Computed properties of CdGa4Sb4S (R3m)

The starting structure is a calculated one, made by putting other elements into a structure from the Materials Project or the Crystallography Open Database and relaxing it with the learned potential PET-OMat.

VASP relaxed the cell in HSE06, with PBE PAW potentials (S, Ga_d, Cd, Sb_GW), a 450 eV cutoff, Gaussian smearing of 0.02 eV, 25% exact exchange screened at 0.2 1/Å, Pulay mixing, and energies, forces and stresses corrected to twice the k-points along each axis by r2SCAN's change. A copy was also relaxed with r2SCAN (VASP) and the machine-learned potential MACE-MPA-0+D3(BJ).

Computing times, on virtual CPUs of a shared Intel Xeon server
Method | k-points | One run
HSE06 (VASP) | 3×3×3 | 8.8 min on 16 CPUs
r2SCAN (VASP) | 7×7×7 | 4.5 min on 4 CPUs
MS0 (VASP) | 7×7×7 | 8.7 min on 2 CPUs
MACE-MPA-0+D3(BJ) | n/a | under 1 s on 1 CPU
One run is the wall time to compute the 10-atom cell from scratch, at fixed geometry with those k-points, plus any analysis of its bands, orbitals and charges, which differs between methods. Semilocal runs correct the energies, forces and stresses of HSE06 (VASP) for a coarse k-mesh, and a single run's time leaves them out.

Spin-orbit coupling is left out of the properties listed below, though the crystal holds Sb. The formation energy's elemental references include the S8 molecule. The HSE06 k-mesh is coarse, which can put its gap about 0.1 eV off.

Band gap (eV): HSE06 gives 0.76, r2SCAN gives 0.37
Formation energy (eV/atom): HSE06 gives −0.341, r2SCAN gives −0.336, MACE-MPA-0+D3(BJ) gives −0.212
Volume per atom (Å³): HSE06 gives 28.27, r2SCAN gives 28.23, MACE-MPA-0+D3(BJ) gives 28.06
Bulk modulus (GPa): MACE-MPA-0+D3(BJ) gives 54

In HSE06 the valence edge is mainly Sb p; the conduction edge is mainly Ga s and Sb s. PBEsol in the program VASP disagrees on the band gap, giving 0.00 eV.

At 0 K, MACE-MPA-0+D3(BJ) finds no imaginary vibration in a supercell of 40 atoms.

Trigonal, R3m (No. 160, hexagonal axes), with a = 4.313 Å, c = 52.633 Å
S 3a (0, 0, 0.3506)
Ga 3a (0, 0, 0.1961), 3a (0, 0, 0.3947), 3a (0, 0, 0.5969), 3a (0, 0, 0.7953)
Cd 3a (0, 0, 0.9999)
Sb 3a (0, 0, 0.1455), 3a (0, 0, 0.5462), 3a (0, 0, 0.7447), 3a (0, 0, 0.9470)